Hf2FeCoNi2GaAl (Pmm2)

This crystal was derived from Ti2Co2Ni2GaAl (P-4m2) by making a 1 + 1 superlattice of Co and Fe (001) planes, then replacing Ti by Hf.

The geometry is from r2SCAN (VASP, 450 eV cutoff) under symmetry constraints. Single-point runs followed with MVS (VASP). Values from PBEsol (VASP) and the machine-learned potential SevenNet-0 follow a separate relaxation.

Computing times, on virtual CPUs of a shared Intel Xeon server
Method | k-points | One run
r2SCAN (VASP) | 10×10×7 | not given
r2SCAN (GPAW) | 10×10×7 | 18 min on 8 CPUs
PBEsol (VASP) | 10×10×7 | not given
MVS (VASP) | 10×10×7 | not given
SevenNet-0 | n/a | under 1 s on 1 CPU
PBEsol+DMFT (w2dynamics) | 8×8×6 | not given
One run is the wall time to compute the 8-atom cell from scratch, at fixed geometry with those k-points, plus any analysis of its bands, orbitals and charges, which differs between methods. DMFT's k-points and times are for primitive cells, which can have fewer atoms, and one run covers its bands and all the iterations of its loop.

r2SCAN tends to overstate a metal's moments. MVS is the meta-GGA “made very simple”, a forerunner of SCAN. The density of states is a broadened average over interpolated bands, and can be 20% or more from the value at the Fermi level itself. The spins were started parallel, and another order may lie lower.

The crystal is orthorhombic (Pmm2). Its primitive cell in POSCAR format:
Hf2FeCoNi2GaAl
1.0
4.2679 0 0
0 4.2634 0
0 0 6.0377
Al Hf Fe Co Ni Ga
1 2 1 1 2 1
Direct
0 0 0.4968
0 0 0.001
0.5 0.5 0.4992
0 0.5 0.2511
0.5 0 0.7486
0 0.5 0.7474
0.5 0 0.2525
0.5 0.5 0.0035

Formation energy (eV/atom): r2SCAN gives −0.495, PBEsol gives −0.527, SevenNet-0 gives −0.555
Spin moment per atom (μB): r2SCAN gives 0.37, PBEsol gives 0.06, MVS gives 0.38
Volume per atom (Å³): r2SCAN gives 13.73, PBEsol gives 13.35, SevenNet-0 gives 13.81
Bulk modulus (GPa): SevenNet-0 gives 161
Density of states at E_F (states/eV per atom): r2SCAN gives 0.32, PBEsol gives 0.69, MVS gives 0.49

It has no band gap in r2SCAN. Dynamical mean-field theory (PBEsol+DMFT in w2dynamics; U = 7.3 eV and J = 0.88 eV on Co d; U = 6.6 eV and J = 0.82 eV on Fe d; U = 8.5 eV and J = 0.93 eV on Ni d) describes the paramagnet at 600 K. Such results depend on U and J. The paramagnet is a Fermi liquid. It has a mass enhancement of 1.6 and no large unscreened d moment.

At 0 K, SevenNet-0 finds no imaginary vibration in a supercell of 64 atoms.